Crystal record: Ba7SrGe4As8 (P1)

This crystal was modelled from Ba2GeAs2 (P21/c) by replacing 12.5% of the Ba by Sr in an ordered pattern.

Structure relaxed by r2SCAN in the program VASP. Also run on that structure: the hybrid HSE06 (VASP). Relaxed separately: PBEsol (VASP).

Computing times, on virtual CPUs of a shared Intel Xeon server
Method | k-points | One run
r2SCAN (VASP) | 3×2×3 | 6.4 min on 12 CPUs
PBEsol (VASP) | 3×2×3 | 5.2 min on 8 CPUs
HSE06 (VASP) | 2×1×2 | 3.8 min on 16 CPUs
HSEsol (VASP) | 2×1×2 | 5 min on 16 CPUs
One run is the wall time to compute the 20-atom cell from scratch, at fixed geometry with those k-points, plus any analysis of its bands, orbitals and charges, which differs between methods.

Optical values are for the mean permittivity over polarisations, from direct transitions, broadened by 0.1 eV or more, and lack excitons, local fields and phonons. They have a k-mesh of their own (4×4×4), which can leave them a few per cent off. For HSE06 they come from the transitions of r2SCAN, all moved by the difference between the direct gaps, which can jump by a few tenths of an eV where that gap changes its k-point or its bands. The onset of absorption is not the band gap. In tests on known crystals, it was typically 23% too low in PBEsol and 8% too low in r2SCAN, but 9% too high with the hybrid HSE06.

Property | r2SCAN | HSE06 | PBEsol
Band gap (eV) | 0.68 | 0.96 | 0.50
Formation energy (eV/atom) | −1.092 | n/a | −0.916
Volume per atom (Å³) | 31.33 | n/a | 29.93
Onset of strong absorption (10 per μm), in eV | 1.45 | 1.68 | 1.24
Reflectance at 589 nm (%) | 37.0 | 35.1 | 40.1

In r2SCAN the gap is indirect; the valence edge is mainly As p; the conduction edge is mainly Ge p and As p.

At 0 K, the machine-learned potential PET-OMAD-S finds no imaginary vibration in a supercell of 80 atoms.

The crystal is triclinic (P1). Its primitive cell in fractional coordinates:
a, b, c = 8.735, 9.721, 7.679 Å; α, β, γ = 90.14°, 106.08°, 90.06°
Ge 0.3583 0.0349 0.9729
Ge 0.6389 0.9694 0.0238
Ge 0.64 0.5291 0.5237
Ge 0.36 0.467 0.477
As 0.2367 0.601 0.6642
As 0.7644 0.3979 0.3342
As 0.7695 0.1034 0.8454
As 0.2333 0.9049 0.1632
As 0.2448 0.1009 0.6626
As 0.7598 0.9051 0.3313
As 0.7568 0.6003 0.8307
As 0.2384 0.3928 0.1723
Sr 0.0016 0.1334 0.2549
Ba 0.9965 0.8612 0.7409
Ba 0.9958 0.6395 0.2418
Ba 0.0044 0.3572 0.7571
Ba 0.4793 0.6642 0.1036
Ba 0.5202 0.338 0.8994
Ba 0.5178 0.1625 0.3982
Ba 0.4834 0.8372 0.603